Relaxed structures: Cs5F4Cl

One point defect at a time was put into Cs5F4Cl: F vacancy (site 1 of 2); H interstitial. The perfect cell has 30 atoms. Its lattice was held, and the atoms relaxed.

Cs5F4Cl (C2/m), relaxed in PBEsol:
{"group": "C2/m", "cell": {"a": 14.328, "b": 4.308, "c": 10.802, "beta": 119.17}, "sites": [["Cl", "2c", 0, 0, 0.5], ["Cs", "2a", 0, 0, 0], ["Cs", "4i", 0.1118, 0.5, 0.376], ["Cs", "4i", 0.208, 0, 0.8206], ["F", "4i", 0.094, 0.5, 0.9001], ["F", "4i", 0.1991, 0, 0.282]]}

A neutral F vacancy (site 1 of 2) in Cs5F4Cl (C2/m), 30-atom cell, spin-polarized, relaxed in PBEsol:
29
Lattice="-7.1642 -6.4614 0.0028 -7.1642 6.4614 0.0028 5.2605 0 -9.4348" pbc="T T T"
Cs -1.88 -2.176 -9.411
Cs -1.88 2.176 -9.411
F -3.738 -4.33 -8.506
F -3.734 0 -8.509
F -3.738 4.33 -8.506
Cs -5.74 -2.281 -7.802
Cs -5.74 2.281 -7.802
Cs 1.369 0 -7.711
F -0.514 -2.143 -6.75
F -0.514 2.143 -6.75
Cs -2.307 0 -5.881
Cs -2.323 -4.199 -5.799
Cs -2.323 4.199 -5.799
Cl -4.618 -2.098 -4.716
Cl -11.664 0 -4.688
Cl -4.618 2.098 -4.716
Cs -6.787 -4.308 -3.583
Cs -6.787 4.308 -3.583
Cs -6.802 0 -3.346
F -1.421 0 -2.786
F -8.563 -2.199 -2.637
F -8.563 2.199 -2.637
Cs -3.248 -2.145 -1.729
Cs -3.248 2.145 -1.729
Cs -10.426 0 -1.649
F -5.288 -4.293 -0.967
F -5.288 4.293 -0.967
F -5.239 0 -0.866
Cs -0.064 0 -0.148

A neutral H interstitial in Cs5F4Cl (C2/m), 30-atom cell, spin-polarized, relaxed in PBEsol:
31
Lattice="-7.1642 -6.4614 0.0028 -7.1642 6.4614 0.0028 5.2605 0 -9.4348" pbc="T T T"
Cs -1.995 -2.176 -9.417
Cs 5.188 0.032 -9.38
Cs -1.947 2.268 -9.22
F -3.864 -4.231 -8.389
F -3.826 0.005 -8.29
F -3.828 4.339 -8.271
Cs -5.925 -2.142 -7.623
Cs -5.929 2.187 -7.613
Cs 1.457 0.001 -7.36
F -7.868 0.058 -6.721
F -0.482 -2.155 -6.446
F -0.464 2.253 -6.419
Cs -2.417 -4.156 -5.964
Cs -2.242 0.062 -5.834
Cs -2.406 4.269 -5.76
Cl -4.632 2.105 -4.662
Cl -4.574 -2.006 -4.585
Cl -11.515 0.131 -4.396
Cs -7.324 0.138 -3.852
Cs -6.749 4.355 -3.46
Cs -6.809 -4.276 -3.45
H -4.654 -0.769 -3.289
F -8.569 -2.108 -2.575
F -1.351 0.005 -2.579
F -4.806 -0.241 -2.45
F -8.456 2.184 -2.391
Cs -3.238 2.193 -1.673
Cs -3.097 -2.366 -1.47
Cs -10.434 -0.024 -1.393
F -5.331 -4.294 -0.813
F -5.33 4.359 -0.786
